SmFe6Se8 (R-3)

The starting structure is that of TbMo6S8 (R-3), with Tb replaced by Sm, Mo replaced by Fe, and S replaced by Se.

VASP relaxed the atoms and the lattice in PBE, with PBE PAW potentials (Fe_pv, Se, Sm_3), a 520 eV cutoff, Gaussian smearing of 0.05 eV and 4×4×4 k-points along the computed cell's own vectors. The spins are collinear and spin–orbit coupling is left out, so no moment has an orbital part. An atom's moment is the part within a sphere round it, so the atoms' moments needn't add up to the cell's. In a test, such moments on V to Ni lay typically 0.2 to 0.4 μB from measured ordered moments.

Computing times, on virtual CPUs of a shared server
Method | k-points | Work | Runs | Total CPU time
PBE (VASP) | 4×4×4 | 1 cell of 15 atoms, relaxed | 5 | 11 h
A total includes any relaxation, mostly from another method's geometry, and further runs for band edges, spin states, other properties or references, whose cells and meshes can differ.

The 4f electrons of Sm are frozen in the core, as in Sm³⁺, so no computed moment includes theirs. By Hund's rules the free ion has 0.71 μB, from spin and orbit together, and a crystal's field can lower that. The PBE formation energy is against the pure elements, each relaxed by the same method. It includes the fitted corrections of Wang et al. (2021) that the Materials Project uses: −0.472 eV for each Se. In a test on known compounds, such values lay typically 0.05 eV per atom from measured enthalpies, and over 0.18 in one case of ten. It doesn't show whether the crystal is stable against other compounds.

Property | Method and value
Net spin moment of the 15-atom cell, without the 4f electrons of Sm | PBE gives 11.09 μB
Formation energy | PBE gives −0.697 eV/atom
Volume | PBE gives 18.25 Å³ per atom

In PBE the state given has parallel spins, and no gap or one of under 0.1 eV. Its spins started with sizes of 5 μB on Fe. The crystal was first relaxed from a start with parallel spins, and one other pattern of signs was then tried at that geometry. That ended with much the same moments as the first. An order that wasn't tried may lie lower. The relaxation kept the symmetry of the atoms and their starting spins. Any distortions of under 0.02 Å were then averaged out.

The crystal is trigonal (R-3). Its 15-atom cell in extended XYZ format, in Å:
15
Lattice="4.5498 2.6268 3.8173 -4.5498 2.6268 3.8173 0 -5.2536 3.8173" pbc="T T T"
Fe 0.661 -1.375 6.827
Fe 0.86 1.26 6.827
Fe -1.521 0.115 6.827
Fe -0.661 1.375 4.625
Fe -0.86 -1.26 4.625
Fe 1.521 -0.115 4.625
Se 0 0 8.602
Se 0 0 2.85
Se -1.169 2.581 6.67
Se -1.65 -2.303 6.67
Se 2.82 -0.278 6.67
Se 1.169 -2.581 4.782
Se 1.65 2.303 4.782
Se -2.82 0.278 4.782
Sm 0 0 0

Spin moments in μB, without the 4f electrons of Sm, in the same order of atoms:
PBE: 1.90 1.90 1.90 1.90 1.90 1.90 −0.06 −0.06 −0.04 −0.04 −0.04 −0.04 −0.04 −0.04 0.06